Relaxed structures: Al3V3As8

In Al3V3As8, every V atom was replaced by P, Nb or Ta. Each began in the structure of Al3V3As8, and the atoms and the lattice relaxed within its symmetry.

Al3V3As8 (P-6), unstable to distortion according to a learned potential, relaxed in PBEsol (Quantum ESPRESSO):
{"group": "P-6", "cell": {"a": 9.866, "c": 3.742}, "sites": [["Al", "3j", 0.3992, 0.2722, 0], ["As", "1d", "1/3", "2/3", 0.5], ["As", "1e", "2/3", "1/3", 0], ["As", "3j", 0.015, 0.2377, 0], ["As", "3k", 0.05, 0.6361, 0.5], ["V", "3k", 0.103, 0.4065, 0.5]]}

Al3Ta3As8 (P-6), held on the lattice of Al3V3As8, relaxed in PBEsol (Quantum ESPRESSO):
{"group": "P-6", "cell": {"a": 9.866, "c": 3.744}, "sites": [["Al", "3j", 0.0646, 0.5957, 0], ["As", "1b", 0, 0, 0.5], ["As", "1c", "1/3", "2/3", 0], ["As", "3j", 0.4628, 0.1443, 0], ["As", "3k", 0.0345, 0.7399, 0.5], ["Ta", "3k", 0.2733, 0.0343, 0.5]]}
